Computed properties of Co6NiPtSi8 (R3)

Co6NiPtSi8 was modelled from Co3PdSi4 (R3; itself made from CoSi by substitution) by replacing Pd by Pt, then replacing 50% of the Pt by Ni in an ordered pattern.

Structure relaxed by PBE in the program VASP. Relaxed separately: the machine-learned potential MACE-MPA-0.

Computing times, on virtual CPUs of a shared server
Method | k-points | One run
PBE (VASP) | 6×6×6 | 2.3 min on 4 CPUs
r2SCAN (VASP) | 6×6×6 | 9.3 min on 6 CPUs
MACE-MPA-0 | n/a | under 1 s on 1 CPU
One run is the wall time to compute the 16-atom cell from scratch, at fixed geometry with those k-points, plus any analysis of its bands, orbitals and charges, which differs between methods.

The density of states is a broadened average over interpolated bands, and can be 20% or more from the value at the Fermi level itself. The properties listed below are for a state with no moment on Co or Ni. The k-mesh alone can make changes of about 3% in the density of states, so its trend here is hardly resolved.

data_Co6NiPtSi8
_symmetry_space_group_name_H-M 'R3'
_symmetry_Int_Tables_number 146
_cell_length_a 6.348
_cell_length_b 6.348
_cell_length_c 15.684
_cell_angle_alpha 90
_cell_angle_beta 90
_cell_angle_gamma 120
loop_
_atom_site_label
_atom_site_fract_x
_atom_site_fract_y
_atom_site_fract_z
Si1 0 0 0.9151
Si2 0 0 0.4197
Si3 0.4091 0.3023 0.0272
Si4 0.2392 0.2762 0.1967
Co1 0.4313 0.0635 0.1421
Co2 0.2639 0.025 0.307
Ni1 0 0 0.5734
Pt1 0 0 0.0728

At 0 K, MACE-MPA-0 finds no imaginary vibration at the zone centre.

Formation energy (eV/atom): PBE gives −0.540, MACE-MPA-0 gives −0.547
Volume per atom (Å³): PBE gives 11.40, MACE-MPA-0 gives 11.26
Bulk modulus (GPa): MACE-MPA-0 gives 229
Density of states within 0.4 eV of E_F (states/eV per atom): PBE gives 0.36

It has no band gap in PBE, and the states at the Fermi level are mainly Co d. The tight-binding model GFN1-xTB disagrees on the bulk modulus, giving 155 GPa. Local-orbital LDA in the program SIESTA disagrees on the formation energy, giving −0.694 eV/atom.